Hf2ZrVS8 (P-3m1)

The starting structure is that of HfS2 (P-3m1), with 1/4 of the Hf replaced by V and 1/4 of the Hf replaced by Zr in one ordered arrangement.

The geometry is from PBE+D3(BJ) (420 eV cutoff) under symmetry constraints.

Computing times, on virtual CPUs of a shared Intel Xeon (Granite Rapids) server
Method | k-points | One run
PBE+D3(BJ) | 10×10×2 | 91 s on 4 CPUs
HSE06 | 6×6×1 | 3.3 min on 6 CPUs
One run is the wall time to compute the 12-atom cell from scratch, at fixed geometry with those k-points, plus any analysis of its bands, orbitals and charges, which differs between methods.

A machine-learned potential finds that this structure, once disturbed, distorts and gains at least 7 meV per atom. The formation energy's elemental references include the S8 molecule. Bulk Hf2ZrVS8 was computed with parallel spins. At its relaxed geometry under PBE+D3(BJ), the lower of two antiparallel starts ends within 15 meV per magnetic atom, so the true order is left open.

data_Hf2ZrVS8
_symmetry_space_group_name_H-M 'P-3m1'
_symmetry_Int_Tables_number 164
_cell_length_a 3.536
_cell_length_b 3.536
_cell_length_c 22.607
_cell_angle_alpha 90
_cell_angle_beta 90
_cell_angle_gamma 120
loop_
_atom_site_label
_atom_site_fract_x
_atom_site_fract_y
_atom_site_fract_z
S1 0.6667 0.3333 0.1784
S2 0.3333 0.6667 0.0576
S3 0.6667 0.3333 0.4334
S4 0.3333 0.6667 0.31
V1 0 0 0
Zr1 0 0 0.5
Hf1 0 0 0.2442

Hf has 6 S at 2.53 Å; Zr has 6 S at 2.54 Å; V has 6 S at 2.42 Å.

Method | Formation energy (eV/atom) | Spin moment per atom (μB) | Volume per atom (Å³)
PBE+D3(BJ) | −1.458 | 0.08 | 20.40

It has no band gap in PBE+D3(BJ).